Relaxed structures from a DFT study of interstitial P in SrTiO3 (Pm-3m)

They can include metastable forms and reference structures, such as a clean host or a free molecule. Learned potentials proposed many of the starting structures, and made any amorphous part.

A periodic cell (O36PSr12Ti12, charge +3), relaxed in r2SCAN:
61
Lattice="3.9067 7.8133 3.9067 3.9067 3.9067 -7.8133 -3.9067 7.8133 -3.9067" pbc="T T T"
Ti 1.998 9.71 -9.695
Ti 2.003 13.73 -9.707
O 1.926 9.913 -7.852
O 1.955 13.587 -7.853
Sr 0.058 7.808 -7.773
Sr 3.911 7.771 -7.797
Sr 0.015 11.74 -7.848
Sr 3.915 15.669 -7.785
O 2.009 7.847 -5.983
Ti 2.017 5.843 -5.877
O 3.906 9.747 -5.934
Ti -1.925 9.836 -5.939
Ti 2.037 9.834 -5.874
O 5.787 11.725 -5.905
Ti 1.999 13.68 -5.85
O 3.867 13.753 -5.852
O 1.817 15.603 -5.929
O -0.052 5.911 -5.78
O 3.872 5.891 -5.848
O -0.028 9.752 -5.801
O 1.995 11.741 -5.82
O 0.008 13.548 -5.809
O 3.833 17.495 -5.816
O -2.183 7.812 -5.579
Sr 0.062 3.961 -3.903
O 2.047 5.751 -3.882
O -2.198 6.144 -3.913
P -1.68 7.81 -3.914
Sr 0.848 7.824 -3.895
Sr 4.024 7.823 -3.929
O -2.188 9.471 -3.924
O 5.786 9.732 -3.926
O 2.104 9.87 -3.895
Sr 0.053 11.677 -3.912
Sr 3.91 11.711 -3.923
Sr 7.357 11.693 -3.947
O 5.802 13.673 -3.924
O 1.967 13.778 -3.875
O 1.954 17.472 -3.869
O -2.208 7.808 -2.259
O -0.032 9.675 -2.065
O -0.039 5.942 -2.016
O -1.964 11.666 -2.044
O 5.827 11.708 -1.958
O -0.062 13.634 -2.021
Ti 1.981 13.609 -2.025
O 1.893 3.862 -1.856
Ti 2.051 5.839 -1.904
O 2.121 7.809 -1.861
Ti 5.884 9.72 -1.949
Ti 2.04 9.794 -1.884
O 1.901 11.762 -1.857
O 3.89 9.854 -1.834
O 1.899 5.841 -0.019
Sr 0.064 7.818 -0.02
Sr 3.915 7.811 0.015
O 1.822 9.793 -0.007
Ti 1.976 5.857 1.892
Ti 1.969 9.78 1.913
O 3.831 9.805 1.869
O 1.943 11.773 1.889

A periodic cell (O36PSr12Ti12, charge +3), relaxed in r2SCAN:
61
Lattice="3.9067 7.8133 3.9067 3.9067 3.9067 -7.8133 -3.9067 7.8133 -3.9067" pbc="T T T"
O -0.003 9.689 -9.678
Ti 1.916 9.742 -9.69
O 1.894 11.719 -9.648
O 1.643 13.97 -7.902
Sr 3.876 3.905 -7.775
Sr 0.053 7.762 -7.756
O 2.013 9.633 -7.836
Sr -0.028 11.689 -7.838
O 2.024 11.831 -6.232
O 3.78 13.576 -6.226
O 3.875 5.931 -6.079
Ti 1.633 13.962 -6.111
Ti -1.885 9.727 -5.857
O 3.906 9.673 -5.882
O 0.036 9.861 -5.923
O 2.121 3.886 -5.805
Ti 1.995 5.857 -5.773
O 1.883 7.821 -5.769
Ti 1.962 9.678 -5.832
Ti 5.821 9.789 -5.835
O 0.016 5.813 -5.697
O 2.009 15.633 -5.632
P 3.232 12.382 -5.328
O 2.326 13.25 -4.257
Sr 3.769 7.97 -3.95
O 1.918 2.04 -3.87
O 2.12 5.81 -3.908
Sr -0.025 7.783 -3.888
O -1.863 9.619 -3.944
O 5.909 9.668 -3.888
O 1.96 9.935 -3.95
Sr -0.002 11.701 -3.86
O 5.661 13.656 -3.934
Sr -0.006 3.857 -3.763
Sr 4.058 11.544 -3.148
O -0.046 5.833 -2.088
O 1.867 7.811 -2.102
O -1.903 11.719 -2.135
O 0.066 13.647 -2.133
O 2.022 15.585 -2.141
Ti -1.983 9.801 -2.037
O 0.004 1.945 -1.863
O 1.927 3.904 -1.889
Ti 1.879 5.814 -1.921
O 3.924 9.6 -1.872
Ti 1.918 9.708 -1.859
Ti 5.937 9.74 -1.851
O -0.033 9.756 -1.865
O 3.84 5.91 -1.771
O 1.967 11.703 -1.813
Ti 1.94 13.655 -1.791
Sr 0.045 7.724 -0.248
Sr 0.005 11.735 -0.056
Sr 0.025 3.913 0.011
O 1.831 5.943 -0.047
O 1.999 9.647 0.004
O 1.805 13.788 0.004
Sr 3.849 7.837 0.079
O 1.899 11.66 1.853
O 2.039 7.778 1.971
Ti 2.057 9.733 2.015

A periodic cell (O36PSr12Ti12, charge +5), relaxed in HSE06:
61
Lattice="3.9067 7.8133 3.9067 3.9067 3.9067 -7.8133 -3.9067 7.8133 -3.9067" pbc="T T T"
O -0.025 9.876 -9.799
O 1.873 7.822 -9.602
Ti 2.209 13.968 -9.41
O 1.963 9.969 -7.874
Sr -0.049 11.697 -7.875
Sr 3.836 7.818 -7.842
Sr 3.901 11.711 -7.791
O 1.722 13.546 -7.776
Sr 3.946 15.712 -7.614
O 4.383 5.393 -6.659
O -0.002 9.555 -5.985
Ti 5.688 9.763 -5.985
Ti -1.967 9.917 -6.016
Ti 1.714 5.838 -5.947
O 2.118 7.759 -5.948
Ti 1.879 9.799 -5.936
O 3.848 9.848 -5.908
O 3.854 13.655 -5.919
O 1.978 15.632 -5.915
O 1.86 3.922 -5.774
O -0.055 6.043 -5.794
O 5.653 7.837 -5.711
O 1.845 11.727 -5.73
Ti 1.925 13.7 -5.73
O -2.254 8.003 -4.872
Sr 0.397 7.744 -3.996
Sr 7.15 11.48 -4.022
Sr 3.772 11.68 -3.968
Sr 3.909 15.615 -3.967
O 2.103 5.91 -3.933
O 1.901 9.716 -3.859
O 5.652 9.744 -3.867
Sr 0.079 11.856 -3.919
O 5.724 13.563 -3.897
O 1.893 17.391 -3.861
Sr 3.865 7.884 -3.849
O -1.418 9.977 -3.811
O 1.946 13.867 -3.825
P -2.219 8.718 -3.526
O -1.55 7.917 -2.397
O 2.075 3.877 -2.069
O 2.027 11.754 -2.062
Ti -1.902 5.723 -1.973
O 0.026 5.738 -1.998
Ti 1.98 5.88 -2.008
Ti 2.009 9.739 -1.95
Ti 5.821 9.71 -1.986
O 0.033 2.039 -1.852
O 1.849 7.827 -1.869
O 3.857 9.713 -1.886
O -0.029 13.637 -1.912
O 3.874 5.952 -1.831
Ti 1.833 13.504 -1.846
O 0.056 10.008 -1.584
O 1.9 5.727 0.007
Sr 3.819 7.802 -0.015
Sr 3.902 11.692 -0.008
O 1.955 13.411 0.031
O 2.045 9.875 0.072
O 1.901 7.798 1.827
Ti 1.919 9.747 1.895

A periodic cell (O36PSr12Ti12, charge +4, net moment 1 μB), relaxed in HSE06:
61
Lattice="3.9067 7.8133 3.9067 3.9067 3.9067 -7.8133 -3.9067 7.8133 -3.9067" pbc="T T T"
O 1.352 11.844 -9.978
Ti 1.919 9.646 -9.704
P 0.048 12.483 -9.473
O 1.937 9.859 -7.858
O 1.851 13.588 -7.936
O -1.906 9.832 -7.827
Sr 3.894 11.734 -7.78
Sr -0.057 11.563 -7.099
O 2.609 4.045 -6.001
O 3.912 6.124 -6.031
O 3.897 13.802 -5.984
Ti 1.715 6.06 -5.887
O -1.893 7.825 -5.877
O 1.806 7.833 -5.906
O 3.911 9.627 -5.865
Ti 5.787 9.814 -5.879
O 5.746 11.742 -5.896
O 1.821 15.65 -5.909
O 3.912 17.33 -5.87
Ti -2.026 9.71 -5.788
O 2.051 11.715 -5.801
O 0.01 13.618 -5.778
Ti 1.952 13.665 -5.803
Ti 5.799 13.664 -5.846
O 0.031 9.748 -5.713
Ti 1.976 9.786 -5.74
O 2.013 5.841 -3.992
O 2.044 13.714 -3.96
Sr 3.918 7.79 -3.868
Sr -0.023 7.871 -3.906
O 2.046 9.739 -3.9
O -1.897 9.816 -3.883
O 5.884 9.835 -3.924
Sr 3.885 11.722 -3.923
Sr 0.027 11.812 -3.862
O 5.738 13.689 -3.927
Sr 3.829 15.679 -3.885
Sr 0.035 3.898 -3.822
O -0.005 13.764 -2.099
O -1.8 3.935 -1.95
O -0.049 6.107 -2.016
O 2.136 7.849 -1.965
Ti 5.936 9.64 -1.95
Ti -1.681 9.991 -1.971
O 1.821 11.725 -2.009
O 1.82 3.955 -1.908
Ti 1.905 5.924 -1.929
O 0.051 9.614 -1.94
Ti 2.108 9.784 -1.898
O 3.991 10.022 -1.946
O -1.756 11.772 -1.933
O 3.885 13.506 -1.928
Ti 1.891 13.614 -1.912
Sr 0.012 3.967 -0.071
O 1.862 5.899 -0.018
Sr 3.91 7.804 -0.027
O 2.018 9.813 -0.011
Sr 0.071 11.742 0.022
O 1.883 13.687 -0.047
O 3.902 9.688 1.986
Sr 3.863 7.68 3.486

A periodic cell (O36PSr12Ti12, charge +3), relaxed in HSE06:
61
Lattice="3.9067 7.8133 3.9067 3.9067 3.9067 -7.8133 -3.9067 7.8133 -3.9067" pbc="T T T"
O 1.398 11.79 -10.109
Ti 1.922 9.692 -9.688
P 0.01 12.211 -9.404
O 1.924 9.869 -7.873
O 1.93 13.627 -7.903
Sr -0.034 7.889 -7.759
Sr 3.893 11.766 -7.742
Sr -0.034 11.664 -6.945
O 2.514 3.988 -6.197
O 3.904 5.935 -5.975
O 3.91 13.831 -5.964
O -1.901 7.832 -5.909
O 1.898 7.816 -5.912
O 3.905 9.661 -5.892
O 5.745 11.75 -5.887
O 1.839 15.669 -5.884
O 3.916 17.335 -5.92
Ti 1.79 6.028 -5.838
Ti -2.018 9.717 -5.767
Ti 5.789 9.809 -5.829
O 2.076 11.728 -5.761
Ti 1.977 13.716 -5.76
Ti 5.81 13.706 -5.813
O 0.04 9.708 -5.721
Ti 1.991 9.786 -5.715
O 0.018 13.689 -5.736
O 2.031 2.071 -3.961
O 1.955 5.846 -3.988
O 5.864 9.764 -3.976
O 2.068 13.737 -3.952
O 5.783 13.767 -3.979
Sr -0.029 7.87 -3.903
O 2.052 9.722 -3.91
O -1.953 9.83 -3.944
Sr 3.916 11.732 -3.9
Sr 0.033 3.91 -3.817
Sr 3.926 7.767 -3.849
Sr 0.006 11.794 -3.795
O -0.008 13.736 -2.098
O -1.782 3.959 -1.984
O -0.058 6.151 -2.001
O 2.111 7.866 -1.976
O -0.001 9.628 -2.003
O -1.857 11.735 -1.995
O 1.829 11.725 -2.046
O 3.922 13.513 -1.977
O 1.784 3.987 -1.894
Ti 1.865 5.94 -1.863
Ti 5.945 9.688 -1.904
Ti 2.092 9.781 -1.885
Ti -1.769 9.934 -1.931
O 3.979 10.013 -1.948
Ti 1.921 13.609 -1.915
O 1.931 13.66 -0.094
Sr 0.002 3.919 -0.009
O 1.853 5.927 -0.024
Sr 3.9 7.801 -0.017
O 1.971 9.821 -0.048
Sr 0.047 11.738 0.013
O 3.906 9.693 1.905
Sr 3.879 7.72 3.453

A periodic cell (O36PSr12Ti12, charge +2, net moment 1 μB), relaxed in HSE06:
61
Lattice="3.9067 7.8133 3.9067 3.9067 3.9067 -7.8133 -3.9067 7.8133 -3.9067" pbc="T T T"
O -0.056 9.801 -9.693
Ti 2.016 9.767 -9.606
O 1.929 11.726 -9.591
Sr 0.039 7.824 -7.772
O 1.975 9.68 -7.807
Sr 0.021 11.775 -7.85
O 1.868 13.738 -7.822
Sr 3.891 15.644 -7.814
Sr 3.916 7.791 -7.743
O 1.924 11.71 -5.952
Ti 2.017 13.694 -5.978
O 3.879 13.667 -5.971
O 3.849 5.812 -5.941
O 1.986 7.819 -5.853
O -0.041 9.731 -5.864
O 3.892 9.795 -5.873
Ti -1.92 9.928 -5.882
O -0.069 5.901 -5.791
Ti 1.977 5.907 -5.796
O 5.798 7.814 -5.82
Ti 2.035 9.834 -5.828
O -0.011 13.651 -5.783
O 1.935 15.62 -5.839
P -1.902 7.495 -4.229
Sr 3.935 11.666 -3.969
O 2.036 13.604 -3.962
Sr 0.035 3.973 -3.891
O 2.029 5.894 -3.897
Sr 4.037 7.84 -3.923
O 2.017 9.849 -3.917
O 5.856 9.768 -3.911
O -1.947 9.954 -3.911
Sr 0.012 11.658 -3.939
O 5.718 13.716 -3.927
Sr 0.623 7.908 -3.81
Sr 7.251 11.809 -3.82
Ti 1.995 13.47 -2.187
O -0.031 13.566 -2.118
O 1.954 3.923 -2.046
O -0.047 5.875 -2.038
Ti -1.889 9.737 -2.013
O -0.041 2.011 -1.892
Ti 2.056 5.878 -1.881
O 2.012 7.813 -1.857
O 3.898 9.746 -1.949
Ti 5.908 9.742 -1.887
O -0.007 9.758 -1.948
O 1.97 11.686 -1.942
O 5.752 11.723 -1.895
O 1.787 15.533 -1.918
Ti 2.075 9.759 -1.848
O 1.733 13.732 -0.094
O 1.859 5.797 -0.03
Sr 0.061 7.825 0.013
Sr 3.911 7.825 0.04
O 5.788 9.699 0.043
O 1.988 9.799 -0.005
Ti 2.009 5.808 1.935
O 1.95 7.817 1.918
O 1.886 11.757 1.884
Ti 1.978 9.827 1.963

A periodic cell (O36PSr12Ti12, charge +1), relaxed in HSE06:
61
Lattice="3.9067 7.8133 3.9067 3.9067 3.9067 -7.8133 -3.9067 7.8133 -3.9067" pbc="T T T"
Ti 2.032 9.714 -9.617
O -0.09 9.776 -9.649
O 1.986 11.615 -9.356
Sr 0.022 11.757 -7.857
Sr 3.855 15.589 -7.856
Sr 0.04 7.803 -7.817
Sr 3.904 7.768 -7.777
O 1.998 9.577 -7.782
O 1.866 13.713 -7.812
O 3.892 5.727 -6.034
Ti 1.988 13.696 -6.011
O 2.077 7.784 -5.865
O -0.004 9.719 -5.927
Ti 2.03 9.828 -5.872
O 3.905 9.81 -5.886
Ti -1.894 9.94 -5.912
O 1.943 11.704 -5.908
O 3.854 13.685 -5.933
O 1.887 15.612 -5.872
Ti 2.008 5.867 -5.844
O 5.805 7.808 -5.834
O -0.06 5.964 -5.695
O 0.007 13.617 -5.734
O -2.146 7.882 -5.571
O -1.896 10.201 -4.035
Sr 3.894 11.687 -3.959
Sr 0.033 3.928 -3.914
O 2.142 5.887 -3.935
P -1.887 7.78 -3.94
Sr 0.719 7.838 -3.883
Sr 4.044 7.808 -3.95
O 5.807 9.732 -3.909
O 2.028 9.862 -3.915
Sr 0.067 11.691 -3.894
Sr 7.224 11.7 -3.921
O 5.702 13.691 -3.927
O -2.205 6.169 -3.825
O 2.03 13.735 -3.834
O 1.981 3.943 -2.198
Ti -1.943 9.496 -2.242
O -0.014 5.821 -2.052
Ti 1.982 13.6 -2.052
O 0.011 9.706 -2.028
O -0.04 13.638 -2.032
O -0.067 2.066 -1.927
Ti 2.062 5.848 -1.902
O 2.044 7.798 -1.875
Ti 5.881 9.719 -1.902
Ti 2.013 9.769 -1.889
O 3.862 9.784 -1.933
O 5.735 11.712 -1.919
O 1.947 11.776 -1.851
O 1.88 5.758 -0.045
Sr 0.072 7.83 -0.008
Sr 3.897 7.809 0.028
O 5.756 9.62 0.029
O 1.922 9.789 -0.024
O 1.85 11.756 1.825
Ti 1.968 5.713 1.921
O 1.923 7.854 1.875
Ti 1.967 9.779 1.925

A periodic cell (O36PSr12Ti12, net moment 1 μB), relaxed in HSE06:
61
Lattice="3.9067 7.8133 3.9067 3.9067 3.9067 -7.8133 -3.9067 7.8133 -3.9067" pbc="T T T"
Ti 1.955 9.899 -9.757
O -0.002 10.095 -9.792
O 1.973 5.828 -7.802
O -1.881 9.759 -7.796
O 1.912 9.794 -7.813
Sr 3.927 11.723 -7.766
O 2.035 13.676 -7.842
Sr 3.928 15.664 -7.777
Sr 0.02 11.555 -7.362
Ti 1.805 5.944 -5.864
O -0.062 5.959 -5.891
O 1.752 7.868 -5.924
O 3.916 9.689 -5.91
Ti 5.816 13.718 -5.853
O 2.085 15.614 -5.89
P 3.919 4.975 -5.833
O 3.893 6.571 -5.829
Ti -1.979 9.736 -5.805
Ti 1.981 9.713 -5.807
O 1.961 11.702 -5.809
O 3.915 13.586 -5.834
Ti 1.971 13.719 -5.846
O 5.732 15.611 -5.832
O -0.022 9.774 -5.714
Sr 3.901 11.725 -3.957
O 1.918 5.899 -3.932
Sr 0.008 7.838 -3.925
O 2.077 9.71 -3.902
O -2.034 9.78 -3.876
O 5.843 9.79 -3.921
Sr 0.032 11.747 -3.891
O 1.949 13.701 -3.925
Sr 3.863 15.659 -3.911
Sr 3.972 7.87 -3.768
O 0.08 9.848 -2.055
O 0.023 5.667 -1.97
Ti 1.898 5.854 -1.97
O 3.932 5.909 -1.983
O -1.506 7.733 -1.966
O 2.055 11.711 -2.005
Ti 1.958 13.61 -1.973
O 0.037 13.654 -2.023
O 1.914 15.649 -1.96
O 1.996 3.9 -1.936
O 1.856 7.784 -1.919
O 3.887 9.546 -1.865
Ti 2.016 9.731 -1.922
Ti -1.766 9.856 -1.942
Ti 5.861 9.902 -1.923
O 5.398 11.639 -1.94
O -1.741 11.773 -1.934
Sr -0.041 3.952 -0.114
O 1.952 5.835 -0.02
Sr 3.912 7.785 -0.012
O 1.905 9.813 -0.01
Sr 3.869 11.712 0.04
O 1.926 13.636 -0.022
Ti 1.926 5.813 1.908
O 1.967 7.795 1.882
O 3.887 9.817 1.915
Sr 3.86 7.657 3.491

A periodic cell (O36PSr12Ti12, charge -1), relaxed in HSE06:
61
Lattice="3.9067 7.8133 3.9067 3.9067 3.9067 -7.8133 -3.9067 7.8133 -3.9067" pbc="T T T"
Ti 1.945 9.891 -9.759
O 0.001 10.084 -9.809
Sr -0.024 7.849 -7.81
O -1.877 9.775 -7.804
O 1.907 9.81 -7.81
Sr 3.922 11.715 -7.76
O 2.067 13.681 -7.81
Sr 3.917 15.667 -7.799
Sr 0.037 11.588 -7.317
Ti 1.883 5.894 -5.865
O -0.051 5.957 -5.899
O 1.786 7.868 -5.925
O 3.915 9.697 -5.912
Ti 1.979 13.724 -5.859
O 2.094 15.629 -5.881
P 3.906 4.875 -5.825
O 3.911 6.551 -5.825
Ti -1.967 9.75 -5.809
Ti 1.988 9.695 -5.811
O 1.958 11.71 -5.786
O 3.913 13.598 -5.831
Ti 5.812 13.723 -5.847
O 5.725 15.633 -5.845
O -0.016 9.75 -5.725
Sr 3.898 11.712 -3.965
O 1.865 5.941 -3.895
Sr 0.013 7.829 -3.938
O 2.069 9.69 -3.9
O -1.989 9.82 -3.906
O 5.835 9.801 -3.922
Sr 0.028 11.737 -3.867
O 1.957 13.714 -3.921
O 5.835 13.676 -3.929
Sr 3.967 7.853 -3.785
O -0.018 2.015 -1.993
Ti 1.882 5.858 -1.978
O 3.931 5.928 -1.981
O -1.481 7.733 -1.976
O 0.069 9.858 -2.046
O 2.066 11.713 -2.016
O 0.036 13.643 -2.019
Ti 1.993 13.623 -1.982
O 1.909 15.653 -1.972
O 2.007 3.905 -1.941
O 0.016 5.657 -1.94
O 1.835 7.788 -1.884
O 3.886 9.542 -1.865
Ti 1.978 9.732 -1.922
Ti -1.852 9.8 -1.945
Ti 5.843 9.895 -1.925
O 5.377 11.644 -1.94
O -1.766 11.771 -1.925
Sr -0.035 3.927 -0.092
O 1.96 5.823 -0.009
Sr 3.908 7.785 -0.032
O 1.893 9.833 -0.014
Sr 3.86 11.712 0.043
O 1.949 13.647 -0.026
Ti 1.943 5.794 1.905
O 1.974 7.811 1.87
Sr 3.865 7.685 3.462

A periodic cell (O36PSr12Ti12, charge +5), relaxed in DD-RSH-CAM:
61
Lattice="3.9067 7.8133 3.9067 3.9067 3.9067 -7.8133 -3.9067 7.8133 -3.9067" pbc="T T T"
O -0.026 9.867 -9.794
O 1.875 7.822 -9.617
Ti 2.218 13.974 -9.417
O 1.969 9.957 -7.875
Sr -0.045 11.701 -7.873
Sr 3.824 7.82 -7.839
Sr 3.912 11.709 -7.784
O 1.74 13.561 -7.778
Sr 3.941 15.707 -7.607
O 4.402 5.399 -6.663
O -0.005 9.577 -5.987
Ti 5.693 9.767 -5.983
Ti -1.968 9.922 -6.014
Ti 1.694 5.834 -5.947
O 2.097 7.753 -5.943
Ti 1.88 9.801 -5.943
O 3.848 9.835 -5.908
O 3.856 13.657 -5.911
O 1.975 15.627 -5.901
O -0.076 6.035 -5.797
O 5.675 7.845 -5.714
O 1.854 11.723 -5.744
Ti 1.924 13.704 -5.731
O -2.255 8.025 -4.863
Sr 0.397 7.747 -3.996
Sr 7.156 11.481 -4.014
Sr 3.768 11.671 -3.973
Sr 3.907 15.619 -3.969
O 2.087 5.909 -3.938
O 1.906 9.715 -3.859
O 5.66 9.743 -3.863
Sr 0.084 11.852 -3.932
O 5.725 13.567 -3.894
O 1.894 17.406 -3.859
Sr 3.866 7.894 -3.846
O -1.41 9.976 -3.806
O 1.941 13.842 -3.825
P -2.211 8.729 -3.526
O -1.553 7.92 -2.413
O 2.066 3.884 -2.063
Ti -1.899 5.722 -1.976
O 0.019 5.743 -1.995
Ti 1.979 5.877 -2.01
Ti 5.817 9.71 -1.983
O 2.023 11.742 -2.048
O 0.033 2.051 -1.857
O 1.859 7.823 -1.877
Ti 2.01 9.739 -1.946
O 3.862 9.712 -1.887
O 5.761 11.736 -1.874
O -0.029 13.639 -1.915
O 3.876 5.941 -1.842
Ti 1.83 13.492 -1.845
O 0.065 9.994 -1.587
O 1.899 5.742 0.005
Sr 3.818 7.798 -0.016
Sr 3.894 11.687 -0.008
O 1.942 13.413 0.032
O 2.046 9.858 0.072
O 1.898 7.8 1.843
Ti 1.914 9.747 1.899

A periodic cell (O36PSr12Ti12, charge +4, net moment 1 μB), relaxed in DD-RSH-CAM:
61
Lattice="3.9067 7.8133 3.9067 3.9067 3.9067 -7.8133 -3.9067 7.8133 -3.9067" pbc="T T T"
O 1.342 11.852 -9.971
Ti 1.916 9.634 -9.711
P 0.041 12.473 -9.481
O 1.935 9.849 -7.86
O 1.884 13.615 -7.935
O -1.909 9.824 -7.826
Sr 3.9 11.733 -7.779
Sr -0.058 11.563 -7.095
O 2.611 4.053 -6.003
O 3.912 6.109 -6.01
O 3.899 13.783 -5.968
Ti 1.716 6.071 -5.892
O -1.905 7.824 -5.871
O 1.819 7.84 -5.902
O 3.912 9.65 -5.865
Ti 5.791 9.813 -5.881
O 5.762 11.74 -5.889
O 1.835 15.643 -5.901
O 3.911 17.333 -5.87
Ti -2.023 9.711 -5.786
O 2.038 11.717 -5.806
O 0.008 13.624 -5.794
Ti 1.959 13.664 -5.805
Ti 5.806 13.662 -5.848
O 0.029 9.746 -5.719
Ti 1.98 9.785 -5.748
O 1.991 5.853 -3.995
O 2.028 13.707 -3.957
Sr 3.913 7.792 -3.858
Sr -0.018 7.874 -3.905
O 2.047 9.747 -3.902
O -1.9 9.817 -3.882
O 5.883 9.825 -3.92
Sr 3.883 11.72 -3.928
Sr 0.036 11.818 -3.862
O 5.743 13.698 -3.921
Sr 3.825 15.682 -3.883
Sr 0.031 3.894 -3.824
O -0.003 13.752 -2.088
O -1.811 3.928 -1.953
O -0.053 6.09 -2.007
O 2.116 7.848 -1.964
O 0.05 9.64 -1.952
Ti 5.935 9.628 -1.953
Ti -1.685 10.001 -1.973
O 1.845 11.726 -2.002
O 1.825 3.953 -1.912
Ti 1.904 5.926 -1.929
Ti 2.1 9.785 -1.906
O 3.99 9.993 -1.947
O -1.773 11.777 -1.948
O 3.883 13.534 -1.939
Ti 1.897 13.617 -1.914
Sr 0.015 3.966 -0.072
O 1.87 5.904 -0.019
Sr 3.905 7.8 -0.03
O 2.012 9.807 -0.01
Sr 0.075 11.738 0.023
O 1.886 13.683 -0.042
O 3.903 9.691 1.99
Sr 3.868 7.671 3.482

A periodic cell (O36PSr12Ti12, charge +3), relaxed in DD-RSH-CAM:
61
Lattice="3.9067 7.8133 3.9067 3.9067 3.9067 -7.8133 -3.9067 7.8133 -3.9067" pbc="T T T"
O 1.385 11.794 -10.094
Ti 1.914 9.683 -9.704
P 0.008 12.218 -9.401
O 1.93 9.849 -7.87
O 1.948 13.652 -7.902
Sr -0.039 7.894 -7.762
Sr 3.895 11.762 -7.748
Sr -0.04 11.662 -6.931
O 2.525 3.99 -6.183
O 3.903 5.934 -5.962
Ti 1.793 6.034 -5.858
O -1.911 7.83 -5.898
O 1.91 7.822 -5.9
O 3.906 9.68 -5.881
O 5.761 11.747 -5.877
O 3.91 13.809 -5.945
O 1.852 15.661 -5.876
O 3.914 17.334 -5.908
Ti -2.016 9.72 -5.778
Ti 5.794 9.807 -5.844
O 2.067 11.728 -5.77
O 0.012 13.699 -5.75
Ti 1.987 13.714 -5.777
Ti 5.818 13.701 -5.825
O 0.037 9.698 -5.726
Ti 2 9.781 -5.734
O 2.017 2.057 -3.953
O 1.94 5.86 -3.985
O 5.87 9.759 -3.967
O 5.784 13.772 -3.97
Sr 3.923 7.766 -3.85
Sr -0.025 7.87 -3.901
O 2.046 9.733 -3.909
O -1.948 9.83 -3.94
Sr 3.913 11.73 -3.91
O 2.049 13.726 -3.949
Sr 0.031 3.911 -3.821
Sr 0.018 11.797 -3.798
O -0.007 13.726 -2.083
O -1.794 3.952 -1.985
O -0.062 6.132 -1.991
O 2.089 7.867 -1.973
O 0 9.652 -2
O 3.978 9.988 -1.95
O -1.867 11.738 -2.001
O 1.849 11.726 -2.032
O 3.921 13.536 -1.979
O 1.783 3.988 -1.894
Ti 1.864 5.947 -1.881
Ti 5.94 9.677 -1.921
Ti 2.085 9.786 -1.901
Ti -1.775 9.941 -1.95
Ti 1.93 13.618 -1.923
O 1.933 13.662 -0.089
Sr 0.007 3.925 -0.019
O 1.857 5.931 -0.021
Sr 3.9 7.803 -0.028
O 1.973 9.813 -0.041
Sr 0.054 11.737 0.015
O 3.905 9.697 1.923
Sr 3.884 7.716 3.465

A periodic cell (O36PSr12Ti12, charge +2, net moment 1 μB), relaxed in DD-RSH-CAM:
61
Lattice="3.9067 7.8133 3.9067 3.9067 3.9067 -7.8133 -3.9067 7.8133 -3.9067" pbc="T T T"
O -0.046 9.791 -9.711
Ti 2.007 9.773 -9.596
O 1.925 11.722 -9.589
Sr 0.016 11.779 -7.853
Sr 0.036 7.822 -7.772
O 1.959 9.682 -7.8
O 1.893 13.74 -7.823
Sr 3.887 15.651 -7.81
Sr 3.91 7.789 -7.742
Ti 2.008 13.691 -5.97
O 3.85 5.824 -5.92
O 3.896 9.786 -5.883
Ti -1.93 9.936 -5.875
O 1.942 11.711 -5.948
O 3.884 13.679 -5.949
Ti 1.964 5.907 -5.801
O 1.974 7.819 -5.847
O 5.809 7.815 -5.822
O -0.039 9.749 -5.848
Ti 2.026 9.83 -5.833
O -0.012 13.649 -5.816
O 1.933 15.622 -5.842
P -1.91 7.484 -4.237
Sr 3.935 11.665 -3.974
O 2.005 13.598 -3.969
Sr 0.036 3.979 -3.889
O 1.998 5.896 -3.897
Sr 4.038 7.836 -3.925
O 2.033 9.843 -3.917
O 5.844 9.766 -3.909
O -1.959 9.953 -3.915
Sr 0.001 11.654 -3.936
O 5.742 13.724 -3.926
Sr 0.626 7.922 -3.803
Sr 7.237 11.81 -3.819
Ti 1.983 13.459 -2.195
O -0.024 13.572 -2.096
O 1.949 3.928 -2.038
O -0.045 5.882 -2.008
Ti -1.896 9.737 -2.007
O -0.006 9.752 -1.96
O 1.962 11.68 -1.952
O -0.031 2.001 -1.914
Ti 2.047 5.88 -1.889
O 2.019 7.816 -1.861
Ti 5.901 9.74 -1.886
Ti 2.07 9.763 -1.852
O 3.902 9.753 -1.927
O 5.768 11.723 -1.89
O 3.84 13.684 -1.926
O 1.82 15.516 -1.915
O 1.783 13.728 -0.108
O 1.888 5.803 -0.027
Sr 0.058 7.832 0.011
Sr 3.907 7.826 0.044
O 5.811 9.702 0.044
O 1.975 9.801 -0.003
Ti 2 5.81 1.931
O 1.945 7.818 1.922
O 1.902 11.758 1.891
Ti 1.969 9.83 1.955
